Relaxed structures: Mg3Sb2

A uniaxial stress strained Mg3Sb2 along [0001]. Positive strain is tensile. The atoms and the rest of the lattice relaxed, so that the only stress is the imposed one.

Mg3Sb2 (P-3m1), -1.6% uniaxial strain along [0001], relaxed in PBEsol (VASP):
{"group": "P-3m1", "cell": {"a": 4.572, "c": 7.065}, "sites": [["Mg", "1a", 0, 0, 0], ["Mg", "2d", "1/3", "2/3", 0.6344], ["Sb", "2d", "1/3", "2/3", 0.2227]]}

Mg3Sb2 (P-3m1), -0.8% uniaxial strain along [0001], relaxed in PBEsol (VASP):
{"group": "P-3m1", "cell": {"a": 4.563, "c": 7.123}, "sites": [["Mg", "1a", 0, 0, 0], ["Mg", "2d", "1/3", "2/3", 0.6334], ["Sb", "2d", "1/3", "2/3", 0.2232]]}

Mg3Sb2 (P-3m1), +0.8% uniaxial strain along [0001], relaxed in PBEsol (VASP):
{"group": "P-3m1", "cell": {"a": 4.548, "c": 7.237}, "sites": [["Mg", "1a", 0, 0, 0], ["Mg", "2d", "1/3", "2/3", 0.6318], ["Sb", "2d", "1/3", "2/3", 0.2243]]}

Mg3Sb2 (P-3m1), +1.6% uniaxial strain along [0001], relaxed in PBEsol (VASP):
{"group": "P-3m1", "cell": {"a": 4.542, "c": 7.295}, "sites": [["Mg", "1a", 0, 0, 0], ["Mg", "2d", "1/3", "2/3", 0.6311], ["Sb", "2d", "1/3", "2/3", 0.2247]]}

Mg3Sb2 (P-3m1), +1.6% uniaxial strain along [0001], other dimensions held, relaxed in PBEsol (VASP):
{"group": "P-3m1", "cell": {"a": 4.556, "c": 7.295}, "sites": [["Mg", "1a", 0, 0, 0], ["Mg", "2d", "1/3", "2/3", 0.6315], ["Sb", "2d", "1/3", "2/3", 0.225]]}
